Relaxed structures: CdS

In CdS, one Cd atom in 18 was replaced by Mn or In. All runs used one cell of 36 atoms, in which the atoms and the lattice relaxed.

Mn substituting for Cd in CdS (P63mc), 1 in 18, spin-polarized, relaxed in PBE (Quantum ESPRESSO):
{"group": "R3m", "cell": {"a": 12.536, "c": 20.406}, "sites": [["Cd", "3a", 0, 0, 0.2776], ["Cd", "3a", 0, 0, 0.6111], ["Cd", "9b", 0.1101, 0.2201, 0.1101], ["Cd", "9b", 0.1105, 0.221, 0.7797], ["Cd", "9b", 0.111, 0.5555, 0.111], ["Cd", "18c", 0.0004, 0.3318, 0.9444], ["Mn", "3a", 0, 0, 0.9448], ["S", "3a", 0, 0, 0.0635], ["S", "3a", 0, 0, 0.403], ["S", "3a", 0, 0, 0.7365], ["S", "9b", 0.1056, 0.2111, 0.9059], ["S", "9b", 0.1109, 0.5554, 0.2365], ["S", "9b", 0.1109, 0.5554, 0.9028], ["S", "18c", 0.0002, 0.3343, 0.4036]]}

In substituting for Cd in CdS (P63mc), 1 in 18, relaxed in PBE (Quantum ESPRESSO):
{"group": "R3m", "cell": {"a": 12.616, "c": 20.566}, "sites": [["Cd", "3a", 0, 0, 0.2786], ["Cd", "3a", 0, 0, 0.6107], ["Cd", "9b", 0.1088, 0.5544, 0.778], ["Cd", "9b", 0.1109, 0.2218, 0.4447], ["Cd", "9b", 0.1109, 0.2219, 0.7768], ["Cd", "18c", 0.0027, 0.3346, 0.2784], ["In", "3a", 0, 0, 0.9442], ["S", "3a", 0, 0, 0.0685], ["S", "3a", 0, 0, 0.4035], ["S", "3a", 0, 0, 0.7364], ["S", "9b", 0.1103, 0.2206, 0.9038], ["S", "9b", 0.1107, 0.2214, 0.2363], ["S", "9b", 0.1111, 0.5555, 0.2366], ["S", "18c", 0.0003, 0.3335, 0.4035]]}
